Relaxed structures: Mg2Sc2Ti

In Mg2Sc2Ti, every Ti atom was replaced by Nb, Hf or Ta. Each began in the structure of Mg2Sc2Ti, and the atoms and the lattice relaxed within its symmetry.

Mg2Sc2Ti (I4/mmm), relaxed in OFR2 (VASP):
{"group": "I4/mmm", "cell": {"a": 3.171, "c": 21.464}, "sites": [["Mg", "4e", 0, 0, 0.2006], ["Sc", "4e", 0, 0, 0.4068], ["Ti", "2a", 0, 0, 0]]}

Mg2Sc2Nb (I4/mmm), relaxed in PBEsol (VASP):
{"group": "I4/mmm", "cell": {"a": 3.023, "c": 23.393}, "sites": [["Mg", "4e", 0, 0, 0.199], ["Nb", "2a", 0, 0, 0], ["Sc", "4e", 0, 0, 0.4084]]}

Mg2Sc2Nb (I4/mmm), relaxed in OFR2 (VASP):
{"group": "I4/mmm", "cell": {"a": 3.032, "c": 23.403}, "sites": [["Mg", "4e", 0, 0, 0.2], ["Nb", "2a", 0, 0, 0], ["Sc", "4e", 0, 0, 0.4072]]}

Mg2Sc2Hf (I4/mmm), relaxed in PBEsol (VASP):
{"group": "I4/mmm", "cell": {"a": 3.195, "c": 22.022}, "sites": [["Hf", "2a", 0, 0, 0], ["Mg", "4e", 0, 0, 0.2014], ["Sc", "4e", 0, 0, 0.403]]}

Mg2Sc2Hf (I4/mmm), relaxed in OFR2 (VASP):
{"group": "I4/mmm", "cell": {"a": 3.21, "c": 21.953}, "sites": [["Hf", "2a", 0, 0, 0], ["Mg", "4e", 0, 0, 0.2024], ["Sc", "4e", 0, 0, 0.4017]]}

Mg2Sc2Ta (I4/mmm), relaxed in PBEsol (VASP):
{"group": "I4/mmm", "cell": {"a": 3.016, "c": 23.484}, "sites": [["Mg", "4e", 0, 0, 0.199], ["Sc", "4e", 0, 0, 0.4088], ["Ta", "2a", 0, 0, 0]]}

Mg2Sc2Ta (I4/mmm), relaxed in OFR2 (VASP):
{"group": "I4/mmm", "cell": {"a": 3.016, "c": 23.582}, "sites": [["Mg", "4e", 0, 0, 0.1999], ["Sc", "4e", 0, 0, 0.4078], ["Ta", "2a", 0, 0, 0]]}

Mg2Sc2Hf (I4/mmm), held on the lattice of Mg2Sc2Ti, relaxed in r2SCAN (VASP):
{"group": "I4/mmm", "cell": {"a": 3.199, "c": 21.565}, "sites": [["Hf", "2a", 0, 0, 0], ["Mg", "4e", 0, 0, 0.2036], ["Sc", "4e", 0, 0, 0.4003]]}

Mg2Sc2Hf (I4/mmm), held on the lattice of Mg2Sc2Ti, relaxed in PBEsol (VASP):
{"group": "I4/mmm", "cell": {"a": 3.152, "c": 21.558}, "sites": [["Hf", "2a", 0, 0, 0], ["Mg", "4e", 0, 0, 0.2021], ["Sc", "4e", 0, 0, 0.4018]]}

Mg2Sc2Hf (I4/mmm), held on the lattice of Mg2Sc2Ti, relaxed in OFR2 (VASP):
{"group": "I4/mmm", "cell": {"a": 3.171, "c": 21.464}, "sites": [["Hf", "2a", 0, 0, 0], ["Mg", "4e", 0, 0, 0.2034], ["Sc", "4e", 0, 0, 0.4004]]}
